Relaxed structures: CdS

A uniaxial stress strained CdS along [11-20]. Positive strain is tensile. The atoms and the rest of the lattice relaxed, so that the only stress is the imposed one.

CdS (P63mc), relaxed in vdW-DF-C09 (SIESTA):
{"group": "P6_3mc", "cell": {"a": 4.153, "c": 6.76}, "sites": [["Cd", "2b", "1/3", "2/3", 0.9994], ["S", "2b", "1/3", "2/3", 0.3756]]}

CdS (P63mc), -2% uniaxial strain along [11-20], relaxed in r2SCAN (VASP):
{"group": "Cmc2_1", "cell": {"a": 4.084, "b": 7.288, "c": 6.805}, "sites": [["Cd", "4a", 0, 0.3333, 0.4997], ["S", "4a", 0, 0.3378, 0.1253]]}

CdS (P63mc), -2% uniaxial strain along [11-20], relaxed in vdW-DF-C09 (SIESTA):
{"group": "Cmc2_1", "cell": {"a": 4.07, "b": 7.264, "c": 6.792}, "sites": [["Cd", "4a", 0, 0.3324, 0.4994], ["S", "4a", 0, 0.3387, 0.1256]]}

CdS (P63mc), -1% uniaxial strain along [11-20], relaxed in r2SCAN (VASP):
{"group": "Cmc2_1", "cell": {"a": 4.126, "b": 7.254, "c": 6.789}, "sites": [["Cd", "4a", 0, 0.3333, 0.5003], ["S", "4a", 0, 0.3356, 0.1247]]}

CdS (P63mc), -1% uniaxial strain along [11-20], relaxed in vdW-DF-C09 (SIESTA):
{"group": "Cmc2_1", "cell": {"a": 4.111, "b": 7.229, "c": 6.777}, "sites": [["Cd", "4a", 0, 0.3326, 0.5], ["S", "4a", 0, 0.3363, 0.125]]}

CdS (P63mc), +1% uniaxial strain along [11-20], relaxed in r2SCAN (VASP):
{"group": "Cmc2_1", "cell": {"a": 4.209, "b": 7.183, "c": 6.756}, "sites": [["Cd", "4a", 0, 0.3335, 0.0015], ["S", "4a", 0, 0.3309, 0.6235]]}

CdS (P63mc), +1% uniaxial strain along [11-20], relaxed in vdW-DF-C09 (SIESTA):
{"group": "Cmc2_1", "cell": {"a": 4.194, "b": 7.155, "c": 6.742}, "sites": [["Cd", "4a", 0, 0.3346, 0.0012], ["S", "4a", 0, 0.3299, 0.6238]]}

CdS (P63mc), +2% uniaxial strain along [11-20], relaxed in r2SCAN (VASP):
{"group": "Cmc2_1", "cell": {"a": 4.251, "b": 7.146, "c": 6.739}, "sites": [["Cd", "4a", 0, 0.3337, 0.0021], ["S", "4a", 0, 0.3284, 0.6229]]}

CdS (P63mc), +2% uniaxial strain along [11-20], relaxed in vdW-DF-C09 (SIESTA):
{"group": "Cmc2_1", "cell": {"a": 4.236, "b": 7.114, "c": 6.727}, "sites": [["Cd", "4a", 0, 0.3352, 0.0017], ["S", "4a", 0, 0.3269, 0.6233]]}

CdS (P63mc), +2% uniaxial strain along [11-20], other dimensions held, relaxed in r2SCAN (VASP):
{"group": "Cmc2_1", "cell": {"a": 4.251, "b": 7.219, "c": 6.774}, "sites": [["Cd", "4a", 0, 0.3334, 0.002], ["S", "4a", 0, 0.3303, 0.623]]}

CdS (P63mc), +2% uniaxial strain along [11-20], other dimensions held, relaxed in vdW-DF-C09 (SIESTA):
{"group": "Cmc2_1", "cell": {"a": 4.236, "b": 7.193, "c": 6.76}, "sites": [["Cd", "4a", 0, 0.3338, 0.0017], ["S", "4a", 0, 0.3299, 0.6233]]}
